Crystal record: TlSbF4 (C2)

This crystal was modelled from CsAsF4 (C2) by replacing As by Sb, then replacing Cs by Tl. Relaxed with PBEsol (VASP) in place of PBEsol (GPAW), this cell has proportions that differ by 2%, so its geometry is uncertain.

Method
We optimised the atoms and lattice with plane-wave r2SCAN in VASP, keeping the symmetry. We then ran the hybrid HSE06 (VASP) on the result. For comparison we relaxed it with PBEsol (GPAW).

Computing times, on virtual CPUs of a shared Intel Xeon server
Method | k-points | One run
r2SCAN (VASP) | 6×6×4 | not given
PBEsol (GPAW) | 6×6×4 | 1.7 min on 2 CPUs
mBJ (VASP) | 6×6×4 | not given
mTASK (VASP) | 6×6×4 | not given
DSH (VASP) | 4×4×2 | not given
HSE06 (VASP) | 4×4×3 | not given
HSE06+BSE (VASP) | 5×5×3 | not given
One run is the wall time to compute the 6-atom cell from scratch, at fixed geometry with those k-points, plus any analysis of its bands, orbitals and charges, which differs between methods. One run of DSH (VASP) leaves out the run for its permittivity. Semilocal runs correct the energies, forces and stresses of HSE06 (VASP) for a coarse k-mesh, and a single run's time leaves them out. The time of a method with +BSE in its name includes its semilocal bands and screening, but not the run whose gap it borrows.

Spin-orbit coupling is left out of the properties listed below, though the crystal holds Sb and Tl. The HSE06 k-mesh is coarse, which can put its gap about 0.05 eV off.

Structure
The crystal is monoclinic (C2). Its primitive cell in POSCAR format:
TlSbF4
1.0
3.8455 -2.4067 -0.2431
3.8455 2.4067 -0.2431
-1.1983 0 6.2635
F Sb Tl
4 1 1
Direct
0.594 0.6623 0.8197
0.3377 0.406 0.1803
0.4175 0.8964 0.4395
0.1036 0.5825 0.5605
0.5538 0.4462 0.5
0.0346 0.9654 0

Properties
Property | Method and value
Band gap (eV) | r2SCAN gives 4.34, HSE06 gives 5.09, PBEsol gives 3.95
Formation energy (eV/atom) | r2SCAN gives −2.354, PBEsol gives −2.129
Volume per atom (Å³) | r2SCAN gives 19.09, PBEsol gives 19.20
Bulk modulus (GPa) | r2SCAN gives 19, PBEsol gives 14
Harmonic-mean electron mass (m_e) | r2SCAN gives 0.949, HSE06 gives 0.890, PBEsol gives 0.869
Shear modulus (GPa) | r2SCAN gives 7, PBEsol gives 6

In r2SCAN the valence edge is mainly F p and Tl s. The machine-learned potential SevenNet-0 disagrees on the volume per atom, giving 21.29 Å³. The hybrid DSH in the program VASP disagrees on the band gap, giving 6.61 eV. Local-orbital PBEsol in the program SIESTA has no result, as it relaxes the crystal to another structure. Excitons were added by the Bethe-Salpeter equation (HSE06+BSE, in VASP), on PBEsol bands moved rigidly to the gap of HSE06. In tests, such excitons' binding energies lay up to 35% above those of published calculations. The ions are held still. In a polar crystal their screening weakens the real binding, at times severalfold if it is well under 1 eV. The equation's k-mesh and limited bands can put its refractive index 5% off, or 10% near the absorption edge. HSE06's gap is often 1 to 3 eV too narrow in a wide-gap crystal, and about 1 eV in a thin film, which puts the excitons too low by as much, and an index up to 15% too high. In HSE06+BSE, the lowest direct exciton's binding energy is 1.02 eV, the lowest bright exciton's energy is 4.12 eV and the mean refractive index at 589 nm is 1.99. The binding energy counts from the smallest direct gap, and that exciton is bright.

Stability
At 0 K, PBEsol finds no imaginary vibration at the zone centre.